Relaxed structures: Sc6InN7

One point defect at a time was put into Sc6InN7: N vacancy (site 4 of 4); Sc vacancy (site 3 of 3). The perfect cell has 42 atoms. Its lattice was held, and the atoms relaxed.

A neutral N vacancy (site 4 of 4) in Sc6InN7 (C2/m), 42-atom cell, relaxed in PBEsol:
{"group": "C2/m", "cell": {"a": 13.857, "b": 9.55, "c": 7.773, "beta": 112.11}, "sites": [["In", "2a", 0, 0, 0], ["In", "4g", 0, 0.3341, 0], ["N", "4h", 0, 0.3329, 0.5], ["N", "4i", 0.0742, 0.5, 0.2237], ["N", "4i", 0.1455, 0, 0.9238], ["N", "4i", 0.2155, 0.5, 0.6438], ["N", "8j", 0.0742, 0.1656, 0.226], ["N", "8j", 0.1462, 0.3324, 0.9247], ["N", "8j", 0.2137, 0.1662, 0.6436], ["Sc", "4i", 0.0712, 0.5, 0.7127], ["Sc", "4i", 0.1493, 0, 0.4276], ["Sc", "4i", 0.2163, 0.5, 0.1461], ["Sc", "8j", 0.0745, 0.1733, 0.7221], ["Sc", "8j", 0.1422, 0.3317, 0.4296], ["Sc", "8j", 0.2149, 0.1666, 0.1435]]}

A neutral Sc vacancy (site 3 of 3) in Sc6InN7 (C2/m), 42-atom cell, relaxed in PBEsol:
41
Lattice="-2.9217 0 7.2033 -6.9285 -4.7752 0.0042 6.9285 -4.7752 -0.0042" pbc="T T T"
In 0.032 -6.367 0.089
N 4.679 -4.776 0.538
N -2.249 -3.182 0.543
N -2.245 -6.367 0.584
Sc -4.387 -6.367 1.038
Sc 2.53 -4.806 1.063
Sc -4.399 -3.153 1.068
N 0.36 -8.058 1.528
N 0.36 -4.676 1.528
N 0.395 -1.592 1.625
Sc -1.807 -1.592 2.031
Sc -1.781 -7.931 2.09
Sc -1.781 -4.803 2.09
N 3.06 -6.367 2.513
N -4.04 -4.755 2.566
N 2.888 -3.203 2.562
Sc -6.199 -4.718 3.104
Sc 0.73 -3.241 3.1
N -1.441 -9.531 3.605
N -1.611 -6.367 3.629
N -1.441 -3.203 3.605
Sc -3.677 -6.367 4.131
Sc 3.227 -4.799 4.079
Sc -3.701 -3.159 4.083
N -5.846 -6.367 4.654
N 1.119 -4.67 4.741
N -5.81 -3.289 4.745
Sc -1.067 -7.931 5.098
Sc -1.067 -4.802 5.098
Sc -1.08 -1.592 5.135
N -3.296 -7.953 5.581
N -3.296 -4.781 5.581
N -3.315 -1.592 5.556
Sc 1.423 -6.367 6.102
Sc -5.471 -4.771 6.2
Sc 1.458 -3.187 6.196
N -0.671 -6.367 6.649
N -7.604 -4.8 6.663
N -0.676 -3.159 6.659
In 4.002 -4.78 7.16
In -2.927 -3.179 7.165
